Monoclinic C8H7SbSe2 from first principles

This crystal was derived from C8H7NO2 (P21) by replacing N by Sb, then replacing O by Se.

How was it computed?
Our DFT code relaxed the cell in r2SCAN+D3(BJ), with our DFT code's soft PAW datasets, plane waves to 500 eV, Gaussian smearing of 0.1 eV. A copy was also relaxed with the hybrid HSE06+D3 (VASP).

Computing times, on virtual CPUs of a shared AMD EPYC server
Method | k-points | One run
r2SCAN+D3(BJ) (our DFT code) | 8×4×3 | 2.3 min on 4 CPUs
r2SCAN+rVV10 (our DFT code) | 8×4×3 | 2 min on 2 CPUs
HSE06+D3 (VASP) | 3×2×1 | not given
One run is the wall time to compute the 36-atom cell from scratch, at fixed geometry with those k-points, plus any analysis of its bands, orbitals and charges, which differs between methods. Semilocal runs correct the energies, forces and stresses of HSE06+D3 (VASP) for a coarse k-mesh, and a single run's time leaves them out.

An atom moved by 0.9 Å as the cell relaxed, so its bonds may not be those that it was built with. Spin-orbit coupling is left out of the properties listed below, though the crystal holds Sb. The formation energy's elemental references include diamond-cubic C. HSE06+D3 (VASP): In tests on layered crystals, this functional mostly had a layer's own lattice within 1%, but put the layers 2 to 3% too far apart. The HSE06+D3 k-mesh is coarse, which can put its gap about 0.1 eV off.

Where are the atoms?
Monoclinic, P21 (No. 4), with a = 4.524 Å, b = 8.743 Å, c = 12.734 Å, β = 98.2°
H 2a (0.213, 0.079, 0.4495), 2a (0.094, 0.440, 0.0309), 2a (0.229, 0.028, 0.7671), 2a (0.001, 0.337, 0.3599), 2a (0.359, 0.002, 0.2246), 2a (0.135, 0.195, 0.0956), 2a (0.188, 0.288, 0.7373)
C 2a (0.278, 0.486, 0.0862), 2a (0.432, 0.376, 0.1572), 2a (0.680, 0.414, 0.2325), 2a (0.807, 0.306, 0.3041), 2a (0.691, 0.157, 0.3032), 2a (0.451, 0.117, 0.2269), 2a (0.324, 0.224, 0.1542), 2a (0.024, 0.317, 0.6684)
Sb 2a (0.139, 0.502, 0.5724)
Se 2a (0.348, 0.686, 0.0836), 2a (0.276, 0.689, 0.3700)

What is known of its stability?
In r2SCAN+D3(BJ) it is unstable against its elements.

What does the calculation predict?
Band gap (eV): r2SCAN+D3(BJ) gives 0.35, HSE06+D3 gives 1.17
Formation energy (eV/atom): r2SCAN+D3(BJ) gives 0.209
Volume per atom (Å³): r2SCAN+D3(BJ) gives 13.85, HSE06+D3 gives 14.64
Harmonic-mean electron mass (m_e): r2SCAN+D3(BJ) gives 0.619

In r2SCAN+D3(BJ) the gap is indirect; the valence edge is mainly Se p; the conduction edge is mainly C p and Se p.